Computed properties of CsPOBrCl3 (P1)

This crystal was derived from CsVOCl4 (C2) by replacing 25% of the Cl by Br in an ordered pattern, then replacing V by P.

How was it computed?
r2SCAN: meta-GGA DFT (our DFT code), gave the structure
DD-r2SCANH: dielectric-dependent hybrid DFT (our DFT code), at the r2SCAN geometry

Computing times, on virtual CPUs of a shared AMD EPYC server
Method | k-points | One run
r2SCAN (our DFT code) | 5×5×4 | 1.8 min on 1 CPU
TPSS (VASP) | 5×5×4 | not given
DD-r2SCANH (our DFT code) | 3×3×2 | 80 s on 1 CPU
One run is the wall time to compute the 7-atom cell from scratch, at fixed geometry with those k-points, plus any analysis of its bands, orbitals and charges, which differs between methods. One run of DD-r2SCANH (our DFT code) leaves out the run for its permittivity.

An atom moved by 0.9 Å as the cell relaxed, so its bonds may not be those that it was built with. The cell's proportions changed by 39% as it relaxed. The formation energy's elemental references include the Br2 molecule and orthorhombic P. DD-r2SCANH is a dielectric-dependent global hybrid on r2SCAN, whose share of exact exchange is 1/ε∞. By the cell's electronic permittivity in r2SCAN, 1/ε∞ is 36.5%.

What does the calculation predict?
Property | Method and value
Band gap (eV) | r2SCAN gives 3.13, DD-r2SCANH gives 5.95
Formation energy (eV/atom) | r2SCAN gives −1.346
Volume per atom (Å³) | r2SCAN gives 29.48

In r2SCAN the gap is nearly direct; the valence edge is mainly Cl p and Br p; the conduction edge is mainly P s, Cl p and Br p. r2SCAN-L in the program VASP has no result, as its relaxation didn't settle in 14 steps. The hybrid HSE06 in our DFT code has no result, as it relaxes the crystal to another structure.

What is known of its stability?
At 0 K, r2SCAN finds no imaginary vibration at the zone centre.

Where are the atoms?
data_CsPOBrCl3
_symmetry_space_group_name_H-M 'P1'
_symmetry_Int_Tables_number 1
_cell_length_a 5.869
_cell_length_b 5.979
_cell_length_c 6.692
_cell_angle_alpha 79.53
_cell_angle_beta 78.15
_cell_angle_gamma 64.57
loop_
_atom_site_label
_atom_site_fract_x
_atom_site_fract_y
_atom_site_fract_z
O1 0.1694 0.824 0.5264
Br1 0.4385 0.2534 0.3971
Cl1 0.7351 0.5691 0.5898
Cl2 0.3169 0.4205 0.8383
Cl3 0.5492 0.7166 0.1784
P1 0.407 0.5966 0.5064
Cs1 0.9688 0.0348 0.9637